Relaxed structures: Al4P3As

One point defect at a time was put into Al4P3As: Al vacancy (site 8 of 8); As vacancy (site 1 of 2); P interstitial. The perfect cell has 32 atoms. Its lattice was held, and the atoms relaxed.

A neutral Al vacancy (site 8 of 8) in Al4P3As (Pm), 32-atom cell, spin-polarized, relaxed in PBEsol (GPAW):
31
Lattice="7.8186 -0.0016 0 -0.0016 -7.8168 -5.5259 3.9109 7.8145 -5.5239" pbc="T T T"
Al 3.918 0.014 -10.933
Al 7.81 0.013 -10.933
P 3.932 -1.972 -9.616
P 7.795 -1.972 -9.616
P 3.875 1.968 -9.559
P 7.854 1.967 -9.559
Al 9.773 -2.019 -8.261
Al 5.864 -1.911 -8.22
Al 9.774 1.903 -8.202
As 5.865 3.655 -7.159
P 5.864 0.104 -6.982
P 9.773 -0.064 -6.883
As 9.774 3.954 -6.868
P 1.954 -3.913 -6.795
P 5.863 -3.867 -6.814
Al 3.955 -0.022 -5.586
Al 7.773 -0.023 -5.586
Al 3.995 3.932 -5.527
Al 7.734 3.932 -5.527
Al 3.917 -3.908 -5.417
Al 7.809 -3.909 -5.417
P 3.915 -1.91 -4.121
P 7.812 -1.911 -4.121
As 3.913 1.941 -4.091
As 7.815 1.941 -4.091
Al 1.954 -1.928 -2.755
Al 5.864 -1.858 -2.76
Al 1.955 1.943 -2.62
Al 5.864 1.97 -2.614
P 1.955 -0.032 -1.276
P 5.864 0.013 -1.27

A neutral As vacancy (site 1 of 2) in Al4P3As (Pm), 32-atom cell, spin-polarized, relaxed in PBEsol (GPAW):
31
Lattice="7.8186 -0.0016 0 -0.0016 -7.8168 -5.5259 3.9109 7.8145 -5.5239" pbc="T T T"
Al 3.939 0.013 -10.984
Al 7.788 0.012 -10.984
P 3.945 -1.968 -9.659
P 7.782 -1.969 -9.659
P 3.94 1.965 -9.586
P 7.789 1.964 -9.586
Al 9.773 -2.026 -8.308
Al 9.774 1.903 -8.265
Al 5.864 -1.958 -8.245
Al 5.864 1.932 -8.163
P 9.773 -0.07 -6.916
As 9.774 3.928 -6.89
P 1.954 -3.914 -6.841
P 5.863 -3.883 -6.809
P 5.864 -0.044 -6.808
Al 4.114 4.019 -5.692
Al 7.616 4.018 -5.692
Al 3.865 -0.073 -5.478
Al 7.863 -0.074 -5.478
Al 3.9 -3.893 -5.441
Al 7.826 -3.893 -5.441
As 3.955 2.018 -4.181
As 7.774 2.017 -4.181
P 3.838 -1.98 -4.018
P 7.889 -1.981 -4.018
Al 5.864 -1.889 -2.763
Al 1.955 1.989 -2.738
Al 5.864 1.965 -2.645
Al 1.954 -2.124 -2.474
P 1.955 -0.006 -1.345
P 5.864 0.015 -1.287

A neutral P interstitial in Al4P3As (Pm), 32-atom cell, spin-polarized, relaxed in PBEsol (GPAW):
33
Lattice="7.8186 -0.0016 0 -0.0016 -7.8168 -5.5259 3.9109 7.8145 -5.5239" pbc="T T T"
Al 7.837 -0.047 -11.011
P 7.825 1.932 -9.676
P 3.889 -2.063 -9.578
P 7.858 -1.864 -9.513
P 4.222 2.726 -8.954
Al 5.849 -1.945 -8.267
Al 9.774 1.892 -8.295
Al 9.791 -1.983 -8.175
Al 6.148 1.902 -8.027
P 5.822 -3.831 -6.87
P 9.839 0 -6.891
As 9.796 3.931 -6.9
P 1.899 -3.937 -6.818
P 5.908 -0.071 -6.828
As 6.002 3.994 -6.76
Al 11.667 7.414 -5.677
Al 3.87 -3.923 -5.518
Al 7.76 -3.825 -5.473
Al 3.939 -0.031 -5.504
Al 7.879 0.035 -5.525
Al 3.951 3.857 -5.451
Al 7.924 4.05 -5.334
P 7.039 -6.166 -4.943
P 3.864 -1.991 -4.194
P 7.834 -1.847 -4.159
As 7.822 1.984 -4.065
As 3.918 1.896 -4.022
Al 5.827 -1.956 -2.901
Al 1.96 -1.932 -2.792
Al 1.929 1.918 -2.607
Al 5.89 1.954 -2.582
P 5.781 -0.135 -1.452
P 1.969 -0.07 -1.316
